Computed properties of Sr2AgTlO4 (P4/mmm)

This crystal was modelled from Ba2AgInO4 (P4/mmm; itself made from Ba2ScCuO4 by substitution) by replacing Ba by Sr, then replacing In by Tl.

Quantum ESPRESSO relaxed the cell in PBE, with GBRV 1.5 ultrasoft PBE pseudopotentials, cutoffs of 50 Ry for the orbitals and 400 Ry for the density, and Gaussian smearing of 0.1 eV. A copy was also relaxed with the machine-learned potential MACE-MPA-0.

Computing times, on virtual CPUs of a shared server
Method | k-points | One run
PBE (Quantum ESPRESSO) | 9×9×5 | 2.5 min on 2 CPUs
MS2 (VASP) | 9×9×5 | not given
MACE-MPA-0 | n/a | under 1 s on 1 CPU
One run is the wall time to compute the 8-atom cell from scratch, at fixed geometry with those k-points, plus any analysis of its bands, orbitals and charges, which differs between methods.

A machine-learned potential finds that this structure, once disturbed, distorts and gains at least 112 meV per atom. The density of states is a broadened average over interpolated bands, and can be 20% or more from the value at the Fermi level itself.

The crystal is tetragonal (P4/mmm). Its primitive cell in fractional coordinates:
a, b, c = 4.213, 4.213, 8.813 Å; α, β, γ = 90°, 90°, 90°
O 0 0.5 0
O 0.5 0 0
O 0 0 0.7309
O 0 0 0.2691
Ag 0 0 0.5
Tl 0 0 0
Sr 0.5 0.5 0.7925
Sr 0.5 0.5 0.2075

At 0 K, MACE-MPA-0 finds it unstable, with imaginary vibration at the zone centre (down to 120i cm⁻¹).

Formation energy (eV/atom): PBE gives −1.388, MACE-MPA-0 gives −1.553
Volume per atom (Å³): PBE gives 19.55, MACE-MPA-0 gives 19.71
Density of states at E_F (states/eV per atom): PBE gives 0.04

It has no band gap in PBE.